Computed properties of TiAgAl5 (Cm)

TiAgAl5 was derived from TiCuAl5 (R3m; itself made from Al by substitution) by replacing Cu by Ni, then replacing Ni by Ag.

VASP relaxed the cell in r2SCAN, with PBE PAW potentials (Al, Ti_sv, Ag), a 450 eV cutoff, Gaussian smearing of 0.1 eV. That geometry also served for the hybrid HSE06 (VASP). A copy was also relaxed with the machine-learned potential PET-OMat-S.

Computing times, on virtual CPUs of a shared Intel Xeon server
Method | k-points | One run
r2SCAN (VASP) | 14×14×2 | 3.1 min on 4 CPUs
OFR2 (VASP) | 14×14×2 | 2 min on 2 CPUs
HSE06 (VASP) | 12×12×2 | 9.3 min on 16 CPUs
PET-OMat-S | n/a | under 1 s on 1 CPU
One run is the wall time to compute the 7-atom cell from scratch, at fixed geometry with those k-points, plus any analysis of its bands, orbitals and charges, which differs between methods. HSE06 (VASP) takes its exact exchange from every second k-point along each axis.

The relaxed crystal lies within 0.1 Å of the higher symmetry R3m. In a test of crystals so near a higher symmetry, about one in twenty had stopped over 1 meV per atom short of its minimum. Optical values are for the mean permittivity over polarisations, from direct transitions, broadened by 0.1 eV or more, and lack excitons, local fields and phonons. They have a k-mesh of their own (22×22×4), which can leave them a few per cent off. Free electrons have Gaussian fillings of 0.2 eV here, and an assumed damping of 0.1 eV. In tests on known metals, the reflectance of orange or red light was typically 5 points off, but up to 30 in coloured ones such as copper and gold. In tests on known crystals, the index and extinction at 193 nm were typically 0.1 off, and at times 0.6. HSE06 tends to make a metal's bands too wide and its moments too large, so a GGA is often nearer to measurement. The density of states is a broadened average over interpolated bands, and can be 20% or more from the value at the Fermi level itself.

{"space_group": "Cm (No. 8)", "abc_angstrom": [4.945, 2.852, 16.201], "angles": [90, 95.58, 90], "sites": [["Al", "2a", 0, 0, 0.9977], ["Al", "2a", 0.2862, 0, 0.8558], ["Al", "2a", 0.5713, 0, 0.7146], ["Al", "2a", 0.8573, 0, 0.5733], ["Al", "2a", 0.1415, 0, 0.4299], ["Ti", "2a", 0.4294, 0, 0.2898], ["Ag", "2a", 0.7142, 0, 0.1389]]}

At 0 K, PET-OMat-S finds no imaginary vibration in a supercell of 28 atoms.

Property | Method and value
Formation energy (eV/atom) | r2SCAN gives −0.021, PET-OMat-S gives −0.037
Volume per atom (Å³) | r2SCAN gives 16.25, PET-OMat-S gives 16.67
Reflectance at 589 nm (%) | r2SCAN gives 77.0
Refractive index at 589 nm | r2SCAN gives 2.96
Extinction coefficient at 193 nm | r2SCAN gives 2.23
Bulk modulus (GPa) | PET-OMat-S gives 84
Density of states at E_F (states/eV per atom) | r2SCAN gives 0.65, HSE06 gives 0.47

It has no band gap in r2SCAN. It has none in HSE06 either.